Relaxed structures: TiO2

Superlattices of TiO2 and HfO2 were built with (001) interfaces. Each has n planes of Ti and then n of Hf, and n was varied. Each stands free: its atoms and lattice relaxed, so the two kinds of layer share one in-plane lattice. The two pure crystals are given unstrained, in the same structure.

HfTiO4 (Cmmm), 1 + 1 superlattice, unstable to distortion according to a learned potential, relaxed in PBEsol (VASP):
{"group": "Cmmm", "cell": {"a": 6.616, "b": 6.665, "c": 3.086}, "sites": [["Hf", "2b", 0, 0.5, 0], ["O", "4h", 0.2044, 0.5, 0.5], ["O", "4i", 0, 0.1877, 0], ["Ti", "2d", 0, 0, 0.5]]}

HfTiO4 (P-421m), 2 + 2 superlattice, relaxed in PBEsol (VASP):
{"group": "P-42_1m", "cell": {"a": 4.704, "c": 6.149}, "sites": [["Hf", "2c", 0, 0.5, 0.872], ["O", "4e", 0.191, 0.691, 0.1367], ["O", "4e", 0.1987, 0.6987, 0.6124], ["Ti", "2c", 0, 0.5, 0.3813]]}
